Relaxed structures: TiAl3

The crystal structure of TiAl3 was changed from C2/m to I4/mmm, Pm-3m or Pmm2. The composition was held, and the atoms and the lattice relaxed within each structure's symmetry.

TiAl3 (C2/m), relaxed in LDA (CP2K):
{"group": "C2/m", "cell": {"a": 9.436, "b": 2.819, "c": 9.476, "beta": 96.37}, "sites": [["Al", "4i", 0.1152, 0.5, 0.6872], ["Al", "4i", 0.123, 0, 0.9409], ["Al", "4i", 0.138, 0.5, 0.1935], ["Ti", "4i", 0.1304, 0, 0.4414]]}

TiAl3 (Pmm2), relaxed in r2SCAN (VASP):
{"group": "Pmm2", "cell": {"a": 2.785, "b": 4.668, "c": 4.902}, "sites": [["Al", "1a", 0, 0, 0.8383], ["Al", "1c", 0.5, 0, 0.3339], ["Al", "1d", 0.5, 0.5, 0.664], ["Ti", "1b", 0, 0.5, 0.1638]]}

TiAl3 (Pmm2), relaxed in LDA (CP2K):
{"group": "Pmm2", "cell": {"a": 2.741, "b": 4.628, "c": 4.837}, "sites": [["Al", "1a", 0, 0, 0.8403], ["Al", "1c", 0.5, 0, 0.3334], ["Al", "1d", 0.5, 0.5, 0.6635], ["Ti", "1b", 0, 0.5, 0.1628]]}
